Ti3RePd10Cu2 (Pmmm)

This crystal was modelled from Mn2Pd5Cu (I4/mmm) by replacing Mn by Ti, then replacing 25% of the Ti by Re in an ordered pattern.

We optimised the atoms and lattice with plane-wave PBEsol in VASP, keeping the symmetry. We then ran r2SCAN (VASP) on the result. For comparison we relaxed it with the machine-learned potential SevenNet-l3i5.

Computing times, on virtual CPUs of a shared Intel Xeon server
Method | k-points | One run
PBEsol (VASP) | 6×6×4 | not given
r2SCAN (VASP) | 6×6×4 | not given
SevenNet-l3i5 | n/a | 1 s on 1 CPU
PBEsol+DMFT (w2dynamics) | 6×6×6 | 23 min on 16 CPUs
One run is the wall time to compute the 16-atom cell from scratch, at fixed geometry with those k-points, plus any analysis of its bands, orbitals and charges, which differs between methods. DMFT's k-points and times are for primitive cells, which can have fewer atoms, and one run covers its bands and all the iterations of its loop.

The density of states is a broadened average over interpolated bands, and can be 20% or more from the value at the Fermi level itself. Bulk Ti3RePd10Cu2 was computed with parallel spins. At its relaxed geometry under PBEsol, one antiparallel start ends about 40 meV per magnetic atom higher, and no other order was tried.

Formation energy (eV/atom): PBEsol gives −0.311, SevenNet-l3i5 gives −0.327
Spin moment per atom (μB): PBEsol gives 0.23, r2SCAN gives 0.32
Volume per atom (Å³): PBEsol gives 14.22, SevenNet-l3i5 gives 14.87
Bulk modulus (GPa): SevenNet-l3i5 gives 172
Density of states within 0.4 eV of E_F (states/eV per atom): PBEsol gives 1.09, r2SCAN gives 0.71

It has no band gap in PBEsol, and the states at the Fermi level are mainly Ti d and Pd d. Dynamical mean-field theory (PBEsol+DMFT in w2dynamics; U = 5.1 eV and J = 0.7 eV on Pd d; U = 3.7 eV and J = 0.57 eV on Ti d) describes the paramagnet at 600 K. Such results depend on U and J. The paramagnet is a Fermi liquid. It has a mass enhancement of 1.2 and no large unscreened d moment.

At 0 K, SevenNet-l3i5 finds it unstable, with imaginary vibration at the zone centre (down to 71i cm⁻¹). Its PBEsol energy of mixing from Ti2Pd5Cu and Re2Pd5Cu in the I4/mmm structure is +4 meV/atom.

Orthorhombic, Pmmm (No. 47), with a = 5.475 Å, b = 5.503 Å, c = 7.553 Å
Re 1e (0, 1/2, 0)
Ti 1d (1/2, 0, 1/2), 1b (1/2, 0, 0), 1g (0, 1/2, 1/2)
Cu 1c (0, 0, 1/2), 1f (1/2, 1/2, 0)
Pd 1a (0, 0, 0), 1h (1/2, 1/2, 1/2), 8A (0.250, 0.249, 0.252)